VSnPtSe6 (P3m1)

The starting structure is that of SnSe2 (P-3m1), with 1/3 of the Sn replaced by V and 1/3 of the Sn replaced by Pt in one ordered arrangement.

The geometry is from rev-vdW-DF2 (VASP, 500 eV cutoff) under symmetry constraints.

Computing times, on virtual CPUs of a shared server
Method | k-points | One run
rev-vdW-DF2 (VASP) | 9×9×2 | 3.2 min on 8 CPUs
r2SCAN+rVV10 (VASP) | 9×9×2 | 22 min on 4 CPUs
One run is the wall time to compute the 9-atom cell from scratch, at fixed geometry with those k-points, plus any analysis of its bands, orbitals and charges, which differs between methods.

A machine-learned potential finds that this structure, once disturbed, distorts and gains at least 10 meV per atom. The density of states is a broadened average over interpolated bands, and can be 20% or more from the value at the Fermi level itself. The spins were started parallel, and another order may lie lower. The k-mesh alone can make changes of about 3% in the density of states, so its trend here is hardly resolved.

The crystal is trigonal (P3m1). Its primitive cell in JSON:
{"lattice_angstrom": [[1.8596, 3.2209, 0.0], [1.8596, -3.2209, 0.0], [0.0, 0.0, -16.9261]], "species": ["V", "Se", "Se", "Se", "Se", "Se", "Se", "Sn", "Pt"], "fractional": [[0.0, 0.0, 0.677], [0.6667, 0.3333, 0.2348], [0.3333, 0.6667, 0.0682], [0.6667, 0.3333, 0.5956], [0.3333, 0.6667, 0.43], [0.6667, 0.3333, 0.9116], [0.3333, 0.6667, 0.7606], [0.0, 0.0, 0.3327], [0.0, 0.0, 0.9895]]}

Formation energy (eV/atom): rev-vdW-DF2 gives −0.422
Spin moment per atom (μB): rev-vdW-DF2 gives 0.14
Volume per atom (Å³): rev-vdW-DF2 gives 22.53
Density of states at E_F (states/eV per atom): rev-vdW-DF2 gives 0.37

It has no band gap in rev-vdW-DF2, and the states at the Fermi level are mainly V d and Se p.